Zn2AsBr (P2)

The starting structure is that of HgS (P3_221), with Hg replaced by Zn and S replaced by equal parts of As and Br in one ordered arrangement.

The geometry is from PBE+D3(BJ) (VASP, 450 eV cutoff) under symmetry constraints. Single-point runs followed with the hybrid HSE06@PBE (GPAW) and GLLB-SC (GPAW). Values from the machine-learned potential PET-MAD-S 1.6+D3(BJ) follow a separate relaxation.

Computing times, on virtual CPUs of a shared server
Method | k-points | One run
PBE+D3(BJ) (VASP) | 4×7×3 | not given
GLLB-SC (GPAW) | 4×7×3 | 7.5 min on 2 CPUs
HSE06@PBE (GPAW) | 2×4×2 | 6.6 min on 4 CPUs
PET-MAD-S 1.6+D3(BJ) | n/a | under 1 s on 1 CPU
One run is the wall time to compute the 12-atom cell from scratch, at fixed geometry with those k-points, plus any analysis of its bands, orbitals and charges, which differs between methods.

The formation energy's elemental references include the Br2 molecule.

data_Zn2AsBr
_symmetry_space_group_name_H-M 'P2'
_symmetry_Int_Tables_number 3
_cell_length_a 7.045
_cell_length_b 4.109
_cell_length_c 9.392
_cell_angle_alpha 90
_cell_angle_beta 90.22
_cell_angle_gamma 90
loop_
_atom_site_label
_atom_site_fract_x
_atom_site_fract_y
_atom_site_fract_z
Zn1 0 0.7046 0.5
Zn2 0.2936 0.2639 0.2028
Zn3 0.6922 0.6689 0.12
Zn4 0.5 0.7596 0.5
As1 0.2483 0.7656 0.3312
As2 0.5 0.0681 0
Br1 0 0.4629 0
Br2 0.2474 0.304 0.6776

Property | Method and value
Band gap (eV) | PBE+D3(BJ) gives 0.46, HSE06@PBE gives 1.19, GLLB-SC gives 1.00
Formation energy (eV/atom) | PBE+D3(BJ) gives −0.360, PET-MAD-S 1.6+D3(BJ) gives −0.499
Volume per atom (Å³) | PBE+D3(BJ) gives 22.66, PET-MAD-S 1.6+D3(BJ) gives 22.71
Harmonic-mean hole mass (m_e) | PBE+D3(BJ) gives 0.27, GLLB-SC gives 0.30

In PBE+D3(BJ) the valence edge is mainly As p and Zn p.

At 0 K, PET-MAD-S 1.6+D3(BJ) finds it unstable, with imaginary vibration at the zone centre (down to 33i cm⁻¹).